Crystal record: Zr4AlGe (P-6m2)

Zr4AlGe was modelled from Zr4AlPb (P-6m2; itself made from Zr2Al by substitution) by replacing Pb by Ge.

How was it computed?
VASP relaxed the cell in PBEsol, with PBE PAW potentials (Al, Ge_d, Zr_sv), a 500 eV cutoff, Gaussian smearing of 0.1 eV. A copy was also relaxed with the machine-learned potential PET-OMAD-S.

Computing times, on virtual CPUs of a shared server
Method | k-points | One run
PBEsol (VASP) | 8×8×6 | not given
rSCAN (GPAW) | 8×8×6 | 5.7 min on 2 CPUs
PET-OMAD-S | n/a | under 1 s on 1 CPU
One run is the wall time to compute the 6-atom cell from scratch, at fixed geometry with those k-points, plus any analysis of its bands, orbitals and charges, which differs between methods.

The density of states is a broadened average over interpolated bands, and can be 20% or more from the value at the Fermi level itself.

Where are the atoms?
The crystal is hexagonal, P-6m2 (No. 187), with a = 4.839 Å, c = 5.744 Å. Its sites are Al 1a (0, 0, 0); Zr 2h (1/3, 2/3, 0.251), 1b (0, 0, 1/2), 1e (2/3, 1/3, 0); Ge 1f (2/3, 1/3, 1/2).

What does the calculation predict?
Property | Method and value
Formation energy (eV/atom) | PBEsol gives −0.520, PET-OMAD-S gives −0.518
Volume per atom (Å³) | PBEsol gives 19.41, PET-OMAD-S gives 19.39
Bulk modulus (GPa) | PET-OMAD-S gives 107
Density of states at E_F (states/eV per atom) | PBEsol gives 0.75

It has no band gap in PBEsol, and the states at the Fermi level are mainly Zr d.

What is known of its stability?
At 0 K, PET-OMAD-S finds no imaginary vibration in a supercell of 48 atoms.